Relaxed structures from a DFT study of interstitial Zn in Al2O3 (R-3c)

They can include metastable forms and reference structures, such as a clean host or a free molecule. Learned potentials proposed many of the starting structures, and made any amorphous part.

A periodic cell (Al32O48Zn, charge -3, net moment 1 μB), relaxed in DD-RSH-CAM:
81
Lattice="-4.7595 -8.2436 0 -9.5189 0 0 -4.7595 -2.7479 -8.6638" pbc="T T T"
Al -14.304 -8.236 -8.421
Al -11.877 -4.155 -8.364
Al -9.539 -8.276 -8.324
Al -6.975 -4.016 -8.154
O -11.325 -10.514 -7.815
O -6.235 -5.805 -7.745
O -15.955 -8.431 -7.571
O -11.184 -8.195 -7.568
O -13.522 -6.786 -7.554
O -8.796 -6.774 -7.575
O -10.91 -5.47 -7.56
O -13.515 -4.274 -7.616
O -11.145 -2.651 -7.58
O -8.613 -9.667 -7.508
O -13.474 -9.537 -7.544
O -8.73 -4.217 -7.548
Al -7.192 -6.982 -6.737
Al -11.867 -6.805 -6.687
Al -9.518 -2.713 -6.719
O -6.178 -3.909 -6.563
Al -4.646 -2.898 -6.54
Al -11.915 -9.507 -6.405
Al -14.427 -5.664 -6.379
Al -9.529 -5.504 -6.254
Al -16.62 -9.628 -6.224
O -15.3 -7.139 -5.463
O -7.892 -5.684 -5.46
O -12.622 -2.773 -5.489
O -8.107 -2.622 -5.451
O -15.001 -9.757 -5.359
O -10.314 -9.588 -5.426
O -7.894 -8.184 -5.413
O -12.622 -8.11 -5.385
O -10.335 -6.896 -5.406
O -12.285 -5.644 -5.376
O -10.164 -4.004 -5.385
Al -7.127 -4.071 -5.12
Al -9.461 -8.172 -4.567
Al -14.258 -8.281 -4.543
Zn -5.009 -4.554 -4.491
Al -11.86 -4.11 -4.536
Al -11.859 -6.838 -4.07
Al -7.075 -6.836 -4.052
Al -9.488 -2.761 -4.055
Al -5.212 -2.391 -3.99
O -8.762 -6.949 -3.257
O -6.228 -8.277 -3.189
O -10.987 -8.2 -3.185
O -13.526 -7.03 -3.206
O -11.063 -5.412 -3.199
O -8.597 -4.095 -3.204
O -11.148 -2.862 -3.204
O -8.829 -1.252 -3.179
O -4.085 -1.2 -3.237
O -3.658 -4.348 -3.087
O -6.373 -5.571 -2.948
O -6.504 -2.612 -2.907
Al -9.467 -5.469 -2.404
Al -2.438 -1.401 -2.334
Al -7.232 -1.235 -2.254
Al -4.684 -5.571 -2.226
Al -7.108 -4.071 -2.024
Al -14.333 -8.257 -1.895
Al -9.547 -8.212 -1.907
Al -11.864 -4.162 -1.876
O -7.907 -8.316 -1.17
O -10.254 -6.755 -1.058
O -8.092 -5.45 -1.079
O -10.217 -4.26 -1.081
O -3.133 -2.654 -1.128
O -12.664 -8.332 -1.03
O -5.418 -6.768 -1.024
O -12.783 -5.537 -0.964
O -5.457 -4.229 -1.042
O -7.888 -2.627 -0.992
O -10.47 -1.36 -0.988
O -5.666 -1.296 -0.969
Al -7.169 -6.82 -0.439
Al -11.895 -6.901 -0.166
Al -9.511 -2.771 -0.244
Al -4.714 -2.736 -0.244

A periodic cell (Al32O48Zn, charge -4), relaxed in HSE06:
81
Lattice="-4.7595 -8.2436 0 -9.5189 0 0 -4.7595 -2.7479 -8.6638" pbc="T T T"
Al -14.269 -8.266 -8.371
Al -11.865 -4.144 -8.366
Al -9.5 -8.316 -8.305
Al -6.984 -3.923 -8.167
O -11.535 -10.4 -8.107
O -6.199 -5.666 -7.659
O -15.954 -8.388 -7.577
O -8.77 -6.76 -7.596
O -10.916 -5.476 -7.565
O -13.488 -4.265 -7.609
O -8.748 -4.199 -7.553
O -11.134 -2.649 -7.584
O -8.574 -9.671 -7.478
O -11.088 -8.184 -7.526
O -13.492 -6.785 -7.548
O -13.585 -9.499 -7.351
Al -7.144 -6.914 -6.755
Al -11.825 -6.859 -6.694
Al -9.545 -2.714 -6.666
Al -11.884 -9.588 -6.528
O -6.306 -3.564 -6.547
Al -4.578 -3.052 -6.358
Al -14.216 -5.72 -6.256
Al -9.527 -5.489 -6.278
Al -16.622 -9.591 -6.232
O -15.213 -7.135 -5.486
O -7.903 -5.673 -5.484
O -12.541 -2.745 -5.453
O -10.315 -9.536 -5.433
O -12.588 -8.135 -5.375
O -7.858 -8.128 -5.415
O -10.356 -6.848 -5.39
O -12.405 -5.686 -5.416
O -10.211 -4.042 -5.375
O -8.17 -2.649 -5.352
O -15.05 -9.769 -5.296
Al -7.149 -4.079 -5.06
Al -14.229 -8.323 -4.557
Al -9.45 -8.155 -4.599
Zn -5.108 -4.513 -4.476
Al -11.902 -4.128 -4.524
Al -11.864 -6.878 -4.089
Al -7.035 -6.784 -4.082
Al -9.505 -2.782 -4.035
Al -5.224 -2.366 -4.015
O -8.802 -6.942 -3.284
O -4.076 -1.216 -3.296
O -6.198 -8.296 -3.213
O -10.999 -8.216 -3.182
O -13.509 -7.035 -3.228
O -11.097 -5.427 -3.215
O -8.614 -4.128 -3.186
O -11.145 -2.883 -3.178
O -8.815 -1.272 -3.162
O -3.673 -4.324 -3.121
O -6.522 -2.623 -2.932
O -6.575 -5.867 -2.589
Al -9.507 -5.483 -2.371
Al -2.438 -1.414 -2.378
Al -4.693 -5.572 -2.272
Al -7.221 -1.256 -2.247
Al -9.576 -8.223 -1.951
Al -7.131 -4.083 -2.013
Al -14.28 -8.296 -1.906
Al -11.872 -4.153 -1.867
O -7.935 -8.345 -1.321
O -10.26 -6.769 -1.062
O -5.463 -4.235 -1.077
O -3.137 -2.654 -1.134
O -12.627 -8.344 -1.027
O -5.217 -6.818 -0.998
O -12.751 -5.511 -0.979
O -8.169 -5.435 -0.985
O -10.248 -4.242 -1.048
O -7.892 -2.637 -0.99
O -10.46 -1.355 -0.993
O -5.658 -1.318 -0.988
Al -7.04 -6.818 -0.945
Al -4.706 -2.748 -0.25
Al -11.89 -6.892 -0.16
Al -9.522 -2.758 -0.192

A periodic cell (Al32O48Zn, charge -3, net moment 1 μB), relaxed in HSE06:
81
Lattice="-4.7595 -8.2436 0 -9.5189 0 0 -4.7595 -2.7479 -8.6638" pbc="T T T"
Al -14.294 -8.238 -8.433
Al -11.899 -4.148 -8.364
Al -9.524 -8.271 -8.341
Al -6.998 -4.05 -8.158
O -11.181 -10.548 -7.751
O -6.238 -5.83 -7.786
O -13.41 -9.57 -7.582
O -15.936 -8.433 -7.58
O -11.19 -8.217 -7.588
O -13.519 -6.791 -7.564
O -8.802 -6.77 -7.575
O -10.927 -5.475 -7.568
O -13.557 -4.262 -7.627
O -11.15 -2.656 -7.578
O -8.602 -9.644 -7.52
O -8.757 -4.217 -7.546
Al -7.195 -6.98 -6.74
Al -11.874 -6.816 -6.701
Al -9.522 -2.717 -6.723
Al -4.768 -2.874 -6.586
O -6.278 -4.004 -6.508
Al -11.898 -9.526 -6.353
Al -14.431 -5.66 -6.386
Al -16.647 -9.633 -6.233
Al -9.54 -5.503 -6.245
O -15.299 -7.139 -5.489
O -12.679 -2.749 -5.469
O -15.007 -9.748 -5.379
O -10.303 -9.604 -5.412
O -7.899 -8.188 -5.405
O -12.626 -8.114 -5.392
O -10.348 -6.909 -5.408
O -7.92 -5.703 -5.426
O -12.291 -5.64 -5.401
O -10.186 -3.998 -5.388
O -8.111 -2.611 -5.429
Al -7.18 -4.082 -4.994
Al -11.896 -4.096 -4.553
Al -14.265 -8.272 -4.548
Al -9.47 -8.181 -4.548
Zn -5.033 -4.58 -4.536
Al -11.853 -6.833 -4.083
Al -7.072 -6.827 -4.059
Al -9.504 -2.746 -4.067
Al -5.121 -2.449 -3.976
O -8.56 -4.104 -3.27
O -6.22 -8.27 -3.199
O -10.974 -8.196 -3.195
O -13.516 -7.012 -3.208
O -8.761 -6.964 -3.237
O -11.076 -5.399 -3.211
O -11.143 -2.844 -3.208
O -8.819 -1.247 -3.192
O -4.054 -1.208 -3.212
O -3.682 -4.26 -3.087
O -6.402 -5.585 -2.918
O -6.48 -2.621 -2.932
Al -9.46 -5.468 -2.42
Al -4.692 -5.551 -2.252
Al -2.407 -1.387 -2.319
Al -7.21 -1.235 -2.273
Al -7.093 -4.076 -2.004
Al -14.322 -8.244 -1.894
Al -9.519 -8.21 -1.886
Al -11.858 -4.145 -1.879
O -7.877 -8.312 -1.104
O -10.25 -6.753 -1.06
O -8.085 -5.446 -1.069
O -10.197 -4.253 -1.12
O -3.118 -2.635 -1.099
O -12.657 -8.33 -1.035
O -5.405 -6.759 -1.015
O -12.772 -5.517 -0.985
O -5.451 -4.217 -1.045
O -7.884 -2.632 -1.009
O -10.459 -1.359 -1.008
O -5.664 -1.293 -0.974
Al -7.151 -6.802 -0.338
Al -9.514 -2.77 -0.259
Al -11.895 -6.893 -0.175
Al -4.717 -2.724 -0.235

A periodic cell (Al32O48Zn), relaxed in HSE06:
81
Lattice="-4.7595 -8.2436 0 -9.5189 0 0 -4.7595 -2.7479 -8.6638" pbc="T T T"
Al -9.528 -8.254 -8.442
Al -11.904 -4.112 -8.444
Al -7.13 -4.125 -8.442
Al -14.275 -8.243 -8.243
O -13.339 -9.616 -7.556
O -8.599 -9.629 -7.599
O -15.933 -8.372 -7.556
O -11.158 -8.349 -7.566
O -8.779 -6.755 -7.634
O -13.561 -6.743 -7.553
O -10.984 -5.509 -7.634
O -6.229 -5.49 -7.564
O -13.556 -4.228 -7.597
O -8.8 -4.222 -7.633
O -11.171 -2.65 -7.564
O -6.401 -2.633 -7.599
Al -4.759 -2.75 -6.758
Al -11.903 -6.855 -6.738
Al -7.151 -6.885 -6.743
Al -9.501 -2.752 -6.741
Al -9.522 -5.495 -6.489
Al -16.656 -9.646 -6.267
Al -11.875 -9.606 -6.269
Al -14.299 -5.485 -6.265
O -7.851 -8.152 -5.487
O -12.647 -5.616 -5.475
O -8.053 -2.726 -5.484
O -14.999 -9.741 -5.419
O -10.232 -9.732 -5.441
O -12.62 -8.124 -5.419
O -15.21 -6.873 -5.417
O -10.398 -6.861 -5.447
O -7.895 -5.576 -5.45
O -10.259 -4.055 -5.445
O -5.493 -4.002 -5.438
O -12.824 -2.764 -5.436
Al -9.455 -8.313 -4.572
Al -14.272 -8.245 -4.571
Al -11.977 -4.146 -4.564
Al -7.109 -4.03 -4.568
Al -11.966 -6.904 -4.07
Al -7.063 -6.92 -4.073
Zn -9.479 -5.504 -4.111
Al -4.755 -2.752 -4.113
Al -9.516 -2.664 -4.074
O -6.171 -8.305 -3.266
O -10.953 -8.228 -3.262
O -8.568 -7.353 -3.266
O -13.617 -6.987 -3.264
O -6.438 -5.375 -3.26
O -8.391 -3.748 -3.262
O -11.163 -2.885 -3.259
O -8.759 -1.196 -3.266
O -11.584 -5.391 -3.245
O -3.941 -4.077 -3.241
O -6.313 -2.79 -3.246
O -4.018 -1.383 -3.242
Al -4.777 -5.488 -2.426
Al -7.121 -1.368 -2.428
Al -2.38 -1.393 -2.426
Al -9.484 -8.279 -1.954
Al -9.546 -5.494 -2.002
Al -14.278 -8.245 -1.935
Al -11.955 -4.133 -1.948
Al -7.137 -4.082 -1.949
O -7.853 -8.379 -1.059
O -12.623 -8.344 -1.093
O -5.508 -6.763 -1.096
O -12.852 -5.501 -1.055
O -5.506 -4.244 -1.094
O -7.86 -2.615 -1.059
O -3.099 -2.645 -1.092
O -10.432 -1.388 -1.093
O -5.683 -1.361 -1.094
O -10.228 -6.818 -0.985
O -8.04 -5.448 -0.981
O -10.316 -4.227 -0.98
Al -4.763 -2.75 -0.352
Al -11.916 -6.876 -0.233
Al -7.132 -6.883 -0.236
Al -9.515 -2.732 -0.233

A periodic cell (Al32O48Zn, charge -4), relaxed in DD-RSH-CAM:
81
Lattice="-4.7595 -8.2436 0 -9.5189 0 0 -4.7595 -2.7479 -8.6638" pbc="T T T"
Al -14.263 -8.267 -8.371
Al -11.855 -4.145 -8.366
Al -9.503 -8.316 -8.288
O -11.589 -10.394 -8.117
Al -6.96 -3.911 -8.139
O -15.945 -8.384 -7.573
O -8.769 -6.762 -7.605
O -6.195 -5.659 -7.647
O -10.908 -5.472 -7.559
O -13.475 -4.272 -7.613
O -8.73 -4.202 -7.56
O -11.123 -2.643 -7.593
O -8.553 -9.657 -7.482
O -11.09 -8.18 -7.513
O -13.491 -6.787 -7.539
O -13.594 -9.485 -7.331
Al -7.147 -6.919 -6.755
Al -11.821 -6.85 -6.683
Al -9.541 -2.71 -6.664
O -6.266 -3.532 -6.561
Al -11.893 -9.561 -6.539
Al -9.528 -5.49 -6.287
Al -4.54 -3.087 -6.346
Al -16.614 -9.592 -6.236
Al -14.221 -5.735 -6.249
O -15.219 -7.125 -5.462
O -7.905 -5.676 -5.513
O -12.512 -2.768 -5.486
O -10.334 -9.504 -5.427
O -12.597 -8.131 -5.364
O -7.854 -8.131 -5.428
O -10.357 -6.843 -5.399
O -12.409 -5.697 -5.401
O -10.203 -4.046 -5.379
O -8.174 -2.67 -5.364
O -15.046 -9.772 -5.293
Al -7.137 -4.092 -5.12
Al -9.439 -8.138 -4.615
Al -14.237 -8.328 -4.546
Zn -5.097 -4.486 -4.456
Al -11.893 -4.138 -4.525
Al -11.872 -6.881 -4.076
Al -7.037 -6.776 -4.071
Al -9.501 -2.79 -4.035
Al -5.273 -2.32 -4.028
O -8.796 -6.924 -3.304
O -4.097 -1.194 -3.311
O -6.197 -8.3 -3.209
O -11.011 -8.209 -3.164
O -13.518 -7.046 -3.217
O -11.089 -5.432 -3.214
O -8.631 -4.118 -3.154
O -11.158 -2.893 -3.188
O -8.823 -1.276 -3.152
O -13.188 -4.388 -3.119
O -6.524 -2.617 -2.912
O -6.547 -5.851 -2.601
Al -9.509 -5.478 -2.367
Al -2.457 -1.418 -2.384
Al -4.67 -5.591 -2.23
Al -7.23 -1.254 -2.238
Al -9.584 -8.223 -1.958
Al -7.134 -4.076 -2.018
Al -14.286 -8.304 -1.901
Al -11.875 -4.16 -1.878
O -7.939 -8.332 -1.365
O -3.155 -2.667 -1.174
O -10.257 -6.768 -1.061
O -5.463 -4.241 -1.07
O -12.631 -8.35 -1.024
Al -7.046 -6.828 -0.96
O -5.23 -6.828 -0.988
O -12.751 -5.522 -0.974
O -8.169 -5.449 -0.994
O -10.255 -4.243 -1.039
O -7.893 -2.638 -0.98
O -10.472 -1.359 -0.982
O -5.659 -1.319 -0.983
Al -4.701 -2.751 -0.263
Al -11.886 -6.893 -0.155
Al -9.523 -2.761 -0.189

A periodic cell (Al32O48Zn), relaxed in DD-RSH-CAM:
81
Lattice="-4.7595 -8.2436 0 -9.5189 0 0 -4.7595 -2.7479 -8.6638" pbc="T T T"
Al -9.528 -8.253 -8.446
Al -11.904 -4.114 -8.449
Al -7.136 -4.126 -8.445
Al -14.265 -8.237 -8.204
O -8.595 -9.634 -7.605
O -15.927 -8.378 -7.55
O -11.155 -8.346 -7.558
O -8.787 -6.751 -7.631
O -10.979 -5.504 -7.631
O -6.232 -5.489 -7.557
O -13.56 -4.23 -7.602
O -8.802 -4.226 -7.63
O -11.171 -2.656 -7.554
O -6.401 -2.629 -7.607
O -13.334 -9.613 -7.549
O -13.563 -6.737 -7.538
Al -4.758 -2.751 -6.761
Al -7.157 -6.893 -6.746
Al -11.901 -6.845 -6.729
Al -9.49 -2.753 -6.739
Al -9.523 -5.491 -6.482
Al -16.648 -9.654 -6.269
Al -11.87 -9.596 -6.273
Al -14.3 -5.487 -6.264
O -7.847 -8.163 -5.508
O -12.65 -5.612 -5.481
O -8.04 -2.718 -5.504
O -14.991 -9.746 -5.414
O -10.225 -9.733 -5.447
O -12.614 -8.117 -5.413
O -15.212 -6.874 -5.41
O -10.395 -6.843 -5.433
O -7.904 -5.582 -5.438
O -10.241 -4.06 -5.426
O -5.487 -3.999 -5.442
O -12.825 -2.764 -5.435
Al -9.451 -8.309 -4.6
Al -14.265 -8.245 -4.562
Al -11.975 -4.148 -4.571
Al -7.101 -4.008 -4.586
Al -11.963 -6.896 -4.066
Al -7.051 -6.925 -4.08
Zn -9.433 -5.499 -4.068
Al -9.52 -2.662 -4.077
Al -4.749 -2.749 -4.107
O -6.166 -8.305 -3.264
O -10.953 -8.226 -3.263
O -8.571 -7.363 -3.322
O -13.613 -6.989 -3.26
O -11.58 -5.375 -3.274
O -6.441 -5.379 -3.256
O -8.38 -3.75 -3.315
O -11.166 -2.881 -3.258
O -6.314 -2.79 -3.26
O -8.761 -1.196 -3.265
O -3.942 -4.078 -3.238
O -4.019 -1.382 -3.238
Al -4.786 -5.487 -2.425
Al -7.117 -1.372 -2.434
Al -2.38 -1.392 -2.428
Al -9.485 -8.28 -1.978
Al -11.964 -4.132 -1.956
Al -7.155 -4.094 -1.961
Al -14.277 -8.246 -1.935
Al -9.574 -5.505 -1.939
O -12.625 -8.353 -1.091
O -7.854 -8.375 -1.071
O -5.508 -6.76 -1.096
O -12.856 -5.502 -1.059
O -5.513 -4.247 -1.098
O -7.87 -2.622 -1.07
O -3.105 -2.643 -1.091
O -10.441 -1.386 -1.094
O -5.691 -1.368 -1.101
O -10.241 -6.838 -0.969
O -8.054 -5.447 -0.951
O -10.329 -4.223 -0.957
Al -4.772 -2.752 -0.353
Al -11.919 -6.882 -0.229
Al -7.133 -6.886 -0.235
Al -9.522 -2.729 -0.23

A periodic cell (Al32O48Zn, charge -2), relaxed in r2SCAN:
81
Lattice="-4.7595 -8.2436 0 -9.5189 0 0 -4.7595 -2.7479 -8.6638" pbc="T T T"
Al -11.872 -4.113 -8.467
Al -7.143 -4.059 -8.433
Al -14.331 -8.226 -8.326
Al -9.483 -8.229 -8.335
O -13.519 -4.185 -7.654
O -8.848 -4.16 -7.686
O -13.381 -9.596 -7.561
O -15.952 -8.316 -7.554
O -11.178 -8.338 -7.63
O -13.533 -6.696 -7.614
O -8.792 -6.735 -7.619
O -11.001 -5.488 -7.608
O -6.206 -5.454 -7.621
O -11.163 -2.617 -7.602
O -6.415 -2.624 -7.562
O -8.536 -9.556 -7.519
Al -9.533 -2.72 -6.766
Al -4.724 -2.699 -6.78
Al -11.914 -6.877 -6.747
Al -7.157 -6.789 -6.661
Al -9.627 -5.457 -6.35
Al -14.214 -5.445 -6.432
Al -11.899 -9.625 -6.335
Al -16.639 -9.531 -6.229
O -8.022 -5.49 -5.7
O -15.061 -6.884 -5.587
O -5.42 -3.924 -5.558
O -12.608 -8.129 -5.458
O -12.602 -5.565 -5.453
O -10.275 -3.972 -5.452
O -12.785 -2.673 -5.477
O -14.988 -9.695 -5.426
O -10.241 -9.676 -5.435
O -7.851 -8.05 -5.393
O -10.458 -6.85 -5.449
O -8.083 -2.727 -5.439
Al -7.349 -4.218 -4.68
Al -14.255 -8.216 -4.58
Al -9.492 -8.177 -4.587
Al -11.908 -4.037 -4.578
Al -11.886 -6.859 -4.091
Zn -5.417 -5.301 -4.119
Al -9.496 -2.734 -4.114
Al -4.76 -2.654 -4.114
Al -7.167 -6.735 -3.709
O -10.954 -8.261 -3.278
O -6.166 -8.256 -3.265
O -11.207 -5.352 -3.262
O -3.647 -3.748 -3.273
O -6.385 -2.901 -3.256
O -11.057 -2.782 -3.259
O -4.008 -1.161 -3.278
O -13.383 -7.237 -3.166
O -8.906 -6.914 -3.227
O -8.633 -4.144 -3.247
O -8.744 -1.348 -3.244
Al -7.094 -1.419 -2.445
Al -2.363 -1.365 -2.44
Al -9.61 -5.435 -2.325
O -6.724 -6.008 -2.142
Al -4.755 -5.739 -2.132
Al -11.955 -4.062 -1.963
Al -14.183 -8.359 -1.914
Al -9.536 -8.214 -1.939
Al -7.138 -4.197 -1.905
O -12.548 -8.406 -1.071
O -7.855 -8.299 -1.117
O -10.305 -6.764 -1.075
O -12.776 -5.468 -1.06
O -10.367 -4.181 -1.091
O -7.853 -2.656 -1.113
O -3.097 -2.567 -1.089
O -10.437 -1.378 -1.097
O -5.657 -1.394 -1.128
O -5.472 -4.243 -1.018
O -8.324 -5.333 -0.906
O -5.203 -6.978 -0.818
Al -7.102 -6.732 -0.471
Al -9.529 -2.761 -0.319
Al -4.726 -2.742 -0.281
Al -11.906 -6.875 -0.221

A periodic cell (Al32O48Zn), relaxed in r2SCAN:
81
Lattice="-4.7595 -8.2436 0 -9.5189 0 0 -4.7595 -2.7479 -8.6638" pbc="T T T"
Al -9.53 -8.254 -8.441
Al -11.903 -4.111 -8.443
Al -7.13 -4.126 -8.441
Al -14.275 -8.243 -8.246
O -13.341 -9.618 -7.559
O -8.6 -9.628 -7.597
O -15.934 -8.371 -7.558
O -11.161 -8.351 -7.57
O -8.78 -6.756 -7.633
O -13.559 -6.743 -7.555
O -10.985 -5.508 -7.633
O -6.227 -5.491 -7.567
O -13.555 -4.227 -7.595
O -8.8 -4.222 -7.633
O -11.171 -2.647 -7.568
O -6.402 -2.635 -7.598
Al -4.759 -2.75 -6.758
Al -11.903 -6.857 -6.739
Al -7.15 -6.884 -6.745
Al -9.503 -2.752 -6.742
Al -9.523 -5.495 -6.485
Al -16.657 -9.646 -6.266
Al -11.876 -9.607 -6.268
Al -14.297 -5.485 -6.264
O -7.852 -8.149 -5.484
O -10.4 -6.869 -5.453
O -12.644 -5.616 -5.472
O -7.887 -5.573 -5.457
O -10.264 -4.048 -5.452
O -8.054 -2.728 -5.481
O -15 -9.739 -5.42
O -10.232 -9.733 -5.44
O -12.621 -8.125 -5.42
O -15.208 -6.873 -5.418
O -5.492 -4.002 -5.437
O -12.824 -2.764 -5.435
Al -9.457 -8.312 -4.571
Al -14.272 -8.245 -4.571
Al -11.974 -4.146 -4.562
Al -7.109 -4.032 -4.566
Al -11.964 -6.904 -4.07
Al -7.063 -6.918 -4.072
Zn -9.474 -5.505 -4.112
Al -4.755 -2.752 -4.113
Al -9.517 -2.665 -4.074
O -6.172 -8.304 -3.265
O -10.953 -8.228 -3.262
O -8.567 -7.351 -3.255
O -13.616 -6.987 -3.264
O -6.437 -5.375 -3.261
O -8.394 -3.748 -3.251
O -11.164 -2.885 -3.259
O -8.759 -1.197 -3.266
O -11.579 -5.394 -3.234
O -3.94 -4.079 -3.241
O -6.314 -2.791 -3.246
O -4.017 -1.383 -3.242
Al -4.776 -5.49 -2.425
Al -7.122 -1.368 -2.428
Al -2.379 -1.391 -2.426
Al -9.484 -8.282 -1.952
Al -9.549 -5.493 -2.012
Al -14.278 -8.245 -1.936
Al -11.957 -4.132 -1.945
Al -7.135 -4.08 -1.947
O -7.853 -8.381 -1.057
O -12.624 -8.343 -1.094
O -5.508 -6.764 -1.096
O -12.853 -5.5 -1.053
O -5.507 -4.244 -1.093
O -7.858 -2.614 -1.057
O -3.099 -2.645 -1.091
O -10.431 -1.387 -1.094
O -5.682 -1.361 -1.093
O -10.23 -6.814 -0.994
O -8.044 -5.451 -0.99
O -10.313 -4.227 -0.988
Al -4.763 -2.75 -0.347
Al -11.918 -6.875 -0.234
Al -7.133 -6.884 -0.237
Al -9.514 -2.732 -0.234

A periodic cell (Al32O48Zn, charge +1, atomic moments summing to 0.8 μB), relaxed in r2SCAN:
81
Lattice="-4.7595 -8.2436 0 -9.5189 0 0 -4.7595 -2.7479 -8.6638" pbc="T T T"
Al -14.283 -8.258 -8.433
Al -11.881 -4.112 -8.435
Al -7.154 -4.107 -8.434
Al -9.52 -8.24 -8.291
O -13.508 -6.756 -7.657
O -6.243 -5.528 -7.658
O -13.567 -4.186 -7.658
O -13.365 -9.605 -7.571
O -8.591 -9.624 -7.558
O -15.933 -8.372 -7.593
O -11.182 -8.351 -7.556
O -8.784 -6.745 -7.556
O -10.958 -5.486 -7.594
O -8.778 -4.228 -7.572
O -11.174 -2.644 -7.572
O -6.427 -2.619 -7.594
Al -11.865 -6.856 -6.734
Al -7.147 -6.904 -6.733
Al -9.519 -2.747 -6.737
Al -4.787 -2.715 -6.735
Al -14.279 -5.482 -6.625
Al -16.671 -9.632 -6.243
Al -11.908 -9.597 -6.243
Al -9.5 -5.497 -6.243
O -15.033 -9.777 -5.403
O -10.258 -9.673 -5.412
O -7.916 -8.169 -5.413
O -12.64 -8.105 -5.399
O -15.307 -7.091 -5.439
O -10.388 -6.89 -5.412
O -12.388 -5.583 -5.445
O -7.841 -5.611 -5.399
O -10.196 -4.009 -5.404
O -5.624 -3.816 -5.45
O -12.838 -2.768 -5.4
O -8.087 -2.702 -5.403
Al -14.292 -8.327 -4.587
Al -9.52 -8.244 -4.563
Al -11.822 -4.09 -4.587
Al -7.202 -4.072 -4.589
Zn -14.277 -5.508 -4.451
Al -11.829 -6.87 -4.097
Al -7.176 -6.929 -4.097
Al -9.518 -2.748 -4.086
Al -4.792 -2.688 -4.099
O -6.213 -8.251 -3.223
O -10.971 -8.24 -3.24
O -8.792 -6.986 -3.239
O -13.526 -6.932 -3.203
O -11.165 -5.374 -3.225
O -6.381 -5.423 -3.207
O -8.586 -4.123 -3.249
O -3.889 -4.127 -3.207
O -11.177 -2.866 -3.248
O -6.419 -2.858 -3.225
O -8.794 -1.25 -3.248
O -4.036 -1.257 -3.24
Al -9.51 -5.505 -2.406
Al -7.133 -1.36 -2.408
Al -2.394 -1.375 -2.407
Al -4.76 -5.494 -2.124
Al -14.289 -8.246 -1.918
Al -9.52 -8.242 -1.914
Al -11.891 -4.128 -1.92
Al -7.138 -4.11 -1.919
O -7.873 -8.355 -1.08
O -12.628 -8.344 -1.094
O -10.245 -6.761 -1.08
O -8.051 -5.498 -1.093
O -10.239 -4.247 -1.109
O -7.86 -2.62 -1.11
O -3.119 -2.642 -1.095
O -10.458 -1.374 -1.108
O -5.68 -1.369 -1.08
O -5.479 -6.776 -1.019
O -12.81 -5.475 -1.018
O -5.51 -4.232 -1.019
Al -9.519 -2.748 -0.401
Al -11.887 -6.879 -0.225
Al -7.155 -6.872 -0.225
Al -4.755 -2.73 -0.224

A periodic cell (Al32O48Zn, charge -1, atomic moments summing to 0.7 μB), relaxed in r2SCAN:
81
Lattice="-4.7595 -8.2436 0 -9.5189 0 0 -4.7595 -2.7479 -8.6638" pbc="T T T"
Al -9.521 -8.276 -8.465
Al -7.082 -4.151 -8.438
Al -11.861 -4.087 -8.35
Al -14.281 -8.282 -8.292
O -8.756 -6.803 -7.668
O -13.334 -9.639 -7.583
O -8.587 -9.63 -7.595
O -11.146 -8.354 -7.593
O -13.52 -6.76 -7.618
O -10.934 -5.545 -7.632
O -6.195 -5.499 -7.575
O -8.759 -4.253 -7.627
O -13.514 -4.22 -7.566
O -11.126 -2.637 -7.554
O -6.355 -2.634 -7.637
O -15.911 -8.442 -7.505
Al -7.104 -6.916 -6.792
Al -4.727 -2.754 -6.762
Al -11.887 -6.865 -6.746
Al -9.459 -2.781 -6.671
Al -9.505 -5.57 -6.481
Al -11.836 -9.584 -6.307
Al -14.266 -5.494 -6.342
Al -16.61 -9.667 -6.222
O -7.81 -5.685 -5.578
O -10.329 -4.128 -5.579
O -7.95 -2.693 -5.56
O -14.955 -9.795 -5.369
O -10.214 -9.733 -5.433
O -7.827 -8.183 -5.449
O -12.592 -8.126 -5.437
O -15.152 -6.903 -5.441
O -10.388 -6.88 -5.441
O -12.621 -5.628 -5.442
O -5.452 -4.01 -5.442
O -12.809 -2.77 -5.421
Al -7.088 -4.025 -4.675
Al -14.233 -8.283 -4.586
Al -9.461 -8.276 -4.575
Al -11.906 -4.137 -4.582
Zn -9.097 -5.091 -4.165
Al -11.899 -6.879 -4.09
Al -7.061 -6.936 -4.122
Al -4.763 -2.763 -4.107
Al -9.401 -2.76 -3.812
O -6.157 -8.297 -3.272
O -10.939 -8.227 -3.263
O -8.633 -7.212 -3.281
O -13.564 -6.981 -3.274
O -6.45 -5.389 -3.28
O -3.901 -4.127 -3.258
O -11.206 -2.89 -3.273
O -6.43 -2.844 -3.252
O -4.021 -1.347 -3.261
O -11.35 -5.395 -3.177
O -8.689 -1.195 -3.235
Al -4.811 -5.51 -2.441
Al -2.371 -1.394 -2.438
Al -7.056 -1.331 -2.346
O -8.99 -3.56 -2.22
Al -9.672 -5.369 -2.086
Al -9.448 -8.219 -1.959
Al -14.246 -8.239 -1.934
Al -12.015 -4.144 -1.916
Al -7.2 -4.073 -1.906
O -7.818 -8.386 -1.094
O -12.603 -8.313 -1.078
O -5.516 -6.772 -1.116
O -12.883 -5.538 -1.084
O -5.508 -4.247 -1.125
O -3.11 -2.635 -1.108
O -10.403 -1.407 -1.121
O -5.589 -1.305 -1.101
O -10.238 -6.798 -1.047
O -8.077 -5.5 -1.014
O -7.623 -2.507 -0.925
O -10.547 -4.37 -0.809
Al -9.427 -2.845 -0.482
Al -7.145 -6.896 -0.259
Al -4.766 -2.741 -0.345
Al -11.901 -6.87 -0.22
